Crystal record: Au2CuIn (Pmmn)

The starting structure is a calculated one from the Alexandria database (agm003635063).

The geometry is from r2SCAN (our DFT code, 500 eV cutoff) under symmetry constraints. Values from PBEsol (our DFT code) and the machine-learned potential PET-OMAD-S follow a separate relaxation.

Computing times, on virtual CPUs of a shared AMD EPYC server
Method | k-points | One run
r2SCAN (our DFT code) | 8×7×8 | 94 s on 1 CPU
r2SCAN (VASP) | 8×7×8 | not given
PBEsol (our DFT code) | 8×7×8 | 64 s on 1 CPU
r2SCAN+SOC (our DFT code) | 8×7×8 | 1.7 min on 2 CPUs
r2SCAN-L (VASP) | 8×7×8 | not given
HSE06 (our DFT code) | 7×6×7 | 1.8 min on 8 CPUs
HISS (our DFT code) | 7×6×7 | 60 s on 8 CPUs
PET-OMAD-S | n/a | under 1 s on 1 CPU
One run is the wall time to compute the 8-atom cell from scratch, at fixed geometry with those k-points, plus any analysis of its bands, orbitals and charges, which differs between methods.

The density of states is a broadened average over interpolated bands, and can be 20% or more from the value at the Fermi level itself.

The crystal is orthorhombic (Pmmn). Its primitive cell in fractional coordinates:
a, b, c = 4.575, 5.793, 5.149 Å; α, β, γ = 90°, 90°, 90°
Cu 0.5 0.5 0.7124
Cu 0 0 0.2876
In 0.5 0 0.6556
In 0 0.5 0.3444
Au 0.5 0.7512 0.1793
Au 0 0.7488 0.8207
Au 0.5 0.2488 0.1793
Au 0 0.2512 0.8207

At 0 K, PBEsol finds no imaginary vibration at the zone centre.

Property | Method and value
Formation energy (eV/atom) | r2SCAN gives −0.118, PBEsol gives −0.112, PET-OMAD-S gives −0.107
Volume per atom (Å³) | r2SCAN gives 17.06, PBEsol gives 16.61, PET-OMAD-S gives 16.64
Bulk modulus (GPa) | PET-OMAD-S gives 108
Density of states at E_F (states/eV per atom) | r2SCAN gives 0.29, PBEsol gives 0.30
Highest phonon at Γ (cm⁻¹) | PBEsol gives 173, PET-OMAD-S gives 171

It has no band gap in r2SCAN. It has none in HSE06 or HISS either.